Relaxed structures: GaAl3BAs5

Biaxial strain was applied to GaAl3BAs5 in the (0001) plane. Positive strain is tensile. Indices refer to the conventional cell of the ordered crystal (R3m). The atoms and the rest of the lattice relaxed, so that the only stress is the imposed one.

GaAl3BAs5 (R3m), relaxed in r2SCAN+D3(BJ)-ATM:
{"group": "R3m", "cell": {"a": 3.886, "c": 47.843}, "sites": [["Al", "3a", 0, 0, 0.0011], ["Al", "3a", 0, 0, 0.4037], ["Al", "3a", 0, 0, 0.5985], ["As", "3a", 0, 0, 0.0521], ["As", "3a", 0, 0, 0.247], ["As", "3a", 0, 0, 0.4551], ["As", "3a", 0, 0, 0.6495], ["As", "3a", 0, 0, 0.8449], ["B", "3a", 0, 0, 0.8018], ["Ga", "3a", 0, 0, 0.1962]]}

GaAl3BAs5 (R3m), -0.75% biaxial strain in the (0001) plane, relaxed in HSE06:
{"group": "R3m", "cell": {"a": 3.869, "c": 48.244}, "sites": [["Al", "3a", 0, 0, 0.0013], ["Al", "3a", 0, 0, 0.404], ["Al", "3a", 0, 0, 0.5986], ["As", "3a", 0, 0, 0.0521], ["As", "3a", 0, 0, 0.2469], ["As", "3a", 0, 0, 0.4552], ["As", "3a", 0, 0, 0.6494], ["As", "3a", 0, 0, 0.8445], ["B", "3a", 0, 0, 0.8018], ["Ga", "3a", 0, 0, 0.1962]]}

GaAl3BAs5 (R3m), -0.75% biaxial strain in the (0001) plane, relaxed in PBEsol:
{"group": "R3m", "cell": {"a": 3.86, "c": 48.178}, "sites": [["Al", "3a", 0, 0, 0.0014], ["Al", "3a", 0, 0, 0.4042], ["Al", "3a", 0, 0, 0.5985], ["As", "3a", 0, 0, 0.0521], ["As", "3a", 0, 0, 0.2466], ["As", "3a", 0, 0, 0.4554], ["As", "3a", 0, 0, 0.6493], ["As", "3a", 0, 0, 0.8445], ["B", "3a", 0, 0, 0.8018], ["Ga", "3a", 0, 0, 0.1962]]}

GaAl3BAs5 (R3m), -0.75% biaxial strain in the (0001) plane, relaxed in r2SCAN:
{"group": "R3m", "cell": {"a": 3.872, "c": 48.157}, "sites": [["Al", "3a", 0, 0, 0.4014], ["Al", "3a", 0, 0, 0.5961], ["Al", "3a", 0, 0, 0.9988], ["As", "3a", 0, 0, 0.1552], ["As", "3a", 0, 0, 0.3506], ["As", "3a", 0, 0, 0.5449], ["As", "3a", 0, 0, 0.7531], ["As", "3a", 0, 0, 0.948], ["B", "3a", 0, 0, 0.1981], ["Ga", "3a", 0, 0, 0.8037]]}

GaAl3BAs5 (R3m), -0.75% biaxial strain in the (0001) plane, relaxed in r2SCAN+D3(BJ)-ATM:
{"group": "R3m", "cell": {"a": 3.857, "c": 48.007}, "sites": [["Al", "3a", 0, 0, 0.0013], ["Al", "3a", 0, 0, 0.4039], ["Al", "3a", 0, 0, 0.5986], ["As", "3a", 0, 0, 0.052], ["As", "3a", 0, 0, 0.2469], ["As", "3a", 0, 0, 0.4551], ["As", "3a", 0, 0, 0.6494], ["As", "3a", 0, 0, 0.8448], ["B", "3a", 0, 0, 0.8018], ["Ga", "3a", 0, 0, 0.1963]]}

GaAl3BAs5 (R3m), -1.5% biaxial strain in the (0001) plane, relaxed in HSE06:
{"group": "R3m", "cell": {"a": 3.84, "c": 48.411}, "sites": [["Al", "3a", 0, 0, 0.4013], ["Al", "3a", 0, 0, 0.5958], ["Al", "3a", 0, 0, 0.9985], ["As", "3a", 0, 0, 0.1556], ["As", "3a", 0, 0, 0.3507], ["As", "3a", 0, 0, 0.5448], ["As", "3a", 0, 0, 0.7533], ["As", "3a", 0, 0, 0.948], ["B", "3a", 0, 0, 0.1982], ["Ga", "3a", 0, 0, 0.8037]]}

GaAl3BAs5 (R3m), -1.5% biaxial strain in the (0001) plane, relaxed in PBEsol:
{"group": "R3m", "cell": {"a": 3.831, "c": 48.358}, "sites": [["Al", "3a", 0, 0, 0.4014], ["Al", "3a", 0, 0, 0.5957], ["Al", "3a", 0, 0, 0.9985], ["As", "3a", 0, 0, 0.1556], ["As", "3a", 0, 0, 0.3508], ["As", "3a", 0, 0, 0.5446], ["As", "3a", 0, 0, 0.7535], ["As", "3a", 0, 0, 0.948], ["B", "3a", 0, 0, 0.1982], ["Ga", "3a", 0, 0, 0.8037]]}

GaAl3BAs5 (R3m), -1.5% biaxial strain in the (0001) plane, relaxed in r2SCAN:
{"group": "R3m", "cell": {"a": 3.842, "c": 48.321}, "sites": [["Al", "3a", 0, 0, 0.4013], ["Al", "3a", 0, 0, 0.596], ["Al", "3a", 0, 0, 0.9986], ["As", "3a", 0, 0, 0.1554], ["As", "3a", 0, 0, 0.3507], ["As", "3a", 0, 0, 0.5449], ["As", "3a", 0, 0, 0.7533], ["As", "3a", 0, 0, 0.948], ["B", "3a", 0, 0, 0.1981], ["Ga", "3a", 0, 0, 0.8036]]}

GaAl3BAs5 (R3m), -1.5% biaxial strain in the (0001) plane, relaxed in r2SCAN+D3(BJ)-ATM:
{"group": "R3m", "cell": {"a": 3.828, "c": 48.175}, "sites": [["Al", "3a", 0, 0, 0.4013], ["Al", "3a", 0, 0, 0.5959], ["Al", "3a", 0, 0, 0.9986], ["As", "3a", 0, 0, 0.1554], ["As", "3a", 0, 0, 0.3508], ["As", "3a", 0, 0, 0.5449], ["As", "3a", 0, 0, 0.7533], ["As", "3a", 0, 0, 0.9481], ["B", "3a", 0, 0, 0.1982], ["Ga", "3a", 0, 0, 0.8036]]}

GaAl3BAs5 (R3m), -2.25% biaxial strain in the (0001) plane, relaxed in HSE06:
{"group": "R3m", "cell": {"a": 3.811, "c": 48.581}, "sites": [["Al", "3a", 0, 0, 0.0016], ["Al", "3a", 0, 0, 0.4044], ["Al", "3a", 0, 0, 0.5988], ["As", "3a", 0, 0, 0.0519], ["As", "3a", 0, 0, 0.2465], ["As", "3a", 0, 0, 0.4552], ["As", "3a", 0, 0, 0.6491], ["As", "3a", 0, 0, 0.8443], ["B", "3a", 0, 0, 0.8018], ["Ga", "3a", 0, 0, 0.1964]]}

GaAl3BAs5 (R3m), -2.25% biaxial strain in the (0001) plane, relaxed in PBEsol:
{"group": "R3m", "cell": {"a": 3.802, "c": 48.541}, "sites": [["Al", "3a", 0, 0, 0.4013], ["Al", "3a", 0, 0, 0.5955], ["Al", "3a", 0, 0, 0.9984], ["As", "3a", 0, 0, 0.1557], ["As", "3a", 0, 0, 0.351], ["As", "3a", 0, 0, 0.5446], ["As", "3a", 0, 0, 0.7537], ["As", "3a", 0, 0, 0.9481], ["B", "3a", 0, 0, 0.1982], ["Ga", "3a", 0, 0, 0.8036]]}

GaAl3BAs5 (R3m), -2.25% biaxial strain in the (0001) plane, relaxed in r2SCAN:
{"group": "R3m", "cell": {"a": 3.813, "c": 48.487}, "sites": [["Al", "3a", 0, 0, 0.4012], ["Al", "3a", 0, 0, 0.5958], ["Al", "3a", 0, 0, 0.9985], ["As", "3a", 0, 0, 0.1555], ["As", "3a", 0, 0, 0.3509], ["As", "3a", 0, 0, 0.5449], ["As", "3a", 0, 0, 0.7534], ["As", "3a", 0, 0, 0.9481], ["B", "3a", 0, 0, 0.1981], ["Ga", "3a", 0, 0, 0.8035]]}

GaAl3BAs5 (R3m), -2.25% biaxial strain in the (0001) plane, relaxed in r2SCAN+D3(BJ)-ATM:
{"group": "R3m", "cell": {"a": 3.799, "c": 48.346}, "sites": [["Al", "3a", 0, 0, 0.4012], ["Al", "3a", 0, 0, 0.5957], ["Al", "3a", 0, 0, 0.9985], ["As", "3a", 0, 0, 0.1555], ["As", "3a", 0, 0, 0.3509], ["As", "3a", 0, 0, 0.5449], ["As", "3a", 0, 0, 0.7535], ["As", "3a", 0, 0, 0.9482], ["B", "3a", 0, 0, 0.1981], ["Ga", "3a", 0, 0, 0.8035]]}

GaAl3BAs5 (R3m), -2.25% biaxial strain in the (0001) plane, other dimensions held, relaxed in HSE06:
{"group": "R3m", "cell": {"a": 3.811, "c": 48.08}, "sites": [["Al", "3a", 0, 0, 0.0015], ["Al", "3a", 0, 0, 0.4043], ["Al", "3a", 0, 0, 0.5988], ["As", "3a", 0, 0, 0.052], ["As", "3a", 0, 0, 0.2467], ["As", "3a", 0, 0, 0.4552], ["As", "3a", 0, 0, 0.6492], ["As", "3a", 0, 0, 0.8444], ["B", "3a", 0, 0, 0.8016], ["Ga", "3a", 0, 0, 0.1964]]}

GaAl3BAs5 (R3m), -2.25% biaxial strain in the (0001) plane, other dimensions held, relaxed in PBEsol:
{"group": "R3m", "cell": {"a": 3.802, "c": 48.001}, "sites": [["Al", "3a", 0, 0, 0.4013], ["Al", "3a", 0, 0, 0.5956], ["Al", "3a", 0, 0, 0.9984], ["As", "3a", 0, 0, 0.1556], ["As", "3a", 0, 0, 0.3509], ["As", "3a", 0, 0, 0.5446], ["As", "3a", 0, 0, 0.7536], ["As", "3a", 0, 0, 0.948], ["B", "3a", 0, 0, 0.1983], ["Ga", "3a", 0, 0, 0.8037]]}

GaAl3BAs5 (R3m), -2.25% biaxial strain in the (0001) plane, other dimensions held, relaxed in r2SCAN:
{"group": "R3m", "cell": {"a": 3.813, "c": 47.996}, "sites": [["Al", "3a", 0, 0, 0.4013], ["Al", "3a", 0, 0, 0.5959], ["Al", "3a", 0, 0, 0.9986], ["As", "3a", 0, 0, 0.1554], ["As", "3a", 0, 0, 0.3508], ["As", "3a", 0, 0, 0.5449], ["As", "3a", 0, 0, 0.7533], ["As", "3a", 0, 0, 0.9481], ["B", "3a", 0, 0, 0.1982], ["Ga", "3a", 0, 0, 0.8036]]}

GaAl3BAs5 (R3m), -2.25% biaxial strain in the (0001) plane, other dimensions held, relaxed in r2SCAN+D3(BJ)-ATM:
{"group": "R3m", "cell": {"a": 3.799, "c": 47.843}, "sites": [["Al", "3a", 0, 0, 0.4013], ["Al", "3a", 0, 0, 0.5958], ["Al", "3a", 0, 0, 0.9985], ["As", "3a", 0, 0, 0.1554], ["As", "3a", 0, 0, 0.3508], ["As", "3a", 0, 0, 0.5449], ["As", "3a", 0, 0, 0.7533], ["As", "3a", 0, 0, 0.9481], ["B", "3a", 0, 0, 0.1983], ["Ga", "3a", 0, 0, 0.8035]]}
